Relaxed structures: HfN

In HfN, one Hf atom in 27 was replaced by Nb or Sn. All runs used one cell of 54 atoms, in which the atoms and the lattice relaxed.

Nb substituting for Hf in HfN (Fm-3m), 1 in 27, relaxed in r2SCAN:
{"group": "Fm-3m", "cell": {"a": 13.567}, "sites": [["Hf", "24e", 0, 0, 0.3353], ["Hf", "32f", 0.1668, 0.1668, 0.3332], ["Hf", "48h", 0, 0.1649, 0.1649], ["N", "4b", 0, 0, 0.5], ["N", "24e", 0, 0, 0.1707], ["N", "32f", 0.1666, 0.1666, 0.1666], ["N", "48i", 0, 0.1675, 0.3325], ["Nb", "4a", 0, 0, 0]]}

Nb substituting for Hf in HfN (Fm-3m), 1 in 27, relaxed in PBEsol:
{"group": "Fm-3m", "cell": {"a": 13.492}, "sites": [["Hf", "24e", 0, 0, 0.3342], ["Hf", "32f", 0.1668, 0.1668, 0.3332], ["Hf", "48h", 0, 0.1655, 0.1655], ["N", "4b", 0, 0, 0.5], ["N", "24e", 0, 0, 0.1687], ["N", "32f", 0.1665, 0.1665, 0.1665], ["N", "48i", 0, 0.1672, 0.3328], ["Nb", "4a", 0, 0, 0]]}

Sn substituting for Hf in HfN (Fm-3m), 1 in 27, relaxed in r2SCAN:
{"group": "Fm-3m", "cell": {"a": 13.604}, "sites": [["Hf", "24e", 0, 0, 0.3345], ["Hf", "32f", 0.1679, 0.1679, 0.3321], ["Hf", "48h", 0, 0.1697, 0.1697], ["N", "4b", 0, 0, 0.5], ["N", "24e", 0, 0, 0.1653], ["N", "32f", 0.1654, 0.1654, 0.1654], ["N", "48i", 0, 0.1648, 0.3352], ["Sn", "4a", 0, 0, 0]]}

Sn substituting for Hf in HfN (Fm-3m), 1 in 27, relaxed in PBEsol:
{"group": "Fm-3m", "cell": {"a": 13.534}, "sites": [["Hf", "24e", 0, 0, 0.3348], ["Hf", "32f", 0.1674, 0.1674, 0.3326], ["Hf", "48h", 0, 0.1691, 0.1691], ["N", "4b", 0, 0, 0.5], ["N", "24e", 0, 0, 0.1662], ["N", "32f", 0.1661, 0.1661, 0.1661], ["N", "48i", 0, 0.1654, 0.3346], ["Sn", "4a", 0, 0, 0]]}
